Relaxed structures: Li2AgSb

In Li2AgSb, every Ag atom was replaced by Cu or Au. Each began in the structure of Li2AgSb, and the atoms and the lattice relaxed within its symmetry.

Li2AgSb (F-43m), unstable to distortion according to a learned potential, relaxed in PBEsol (VASP):
{"group": "F-43m", "cell": {"a": 6.545}, "sites": [["Ag", "4d", 0.25, 0.25, 0.75], ["Li", "4b", 0, 0, 0.5], ["Li", "4c", 0.25, 0.25, 0.25], ["Sb", "4a", 0, 0, 0]]}

Li2AuSb (F-43m), held on the lattice of Li2AgSb, relaxed in PBEsol (VASP):
{"group": "F-43m", "cell": {"a": 6.544}, "sites": [["Au", "4d", 0.25, 0.25, 0.75], ["Li", "4b", 0, 0, 0.5], ["Li", "4c", 0.25, 0.25, 0.25], ["Sb", "4a", 0, 0, 0]]}
